Relaxed structures: Sn

In pure Sn, a fraction x of the Sn atoms was replaced by Si. Every composition used one cell of 8 atoms, and the atoms and the lattice relaxed.

Sn7Si (I-42m), unstable to distortion according to a learned potential, relaxed in PBE (GPAW):
{"group": "I-42m", "cell": {"a": 8.244, "c": 6.297}, "sites": [["Si", "2a", 0, 0, 0], ["Sn", "2b", 0, 0, 0.5], ["Sn", "4d", 0, 0.5, 0.25], ["Sn", "8i", 0.2305, 0.2305, 0.8867]]}

SnSi3 (I-42d), unstable to distortion according to a learned potential, relaxed in PBE (GPAW):
{"group": "I-42d", "cell": {"a": 7.232, "c": 5.703}, "sites": [["Si", "4a", 0, 0, 0], ["Si", "8d", 0.2154, 0.25, 0.125], ["Sn", "4b", 0, 0, 0.5]]}
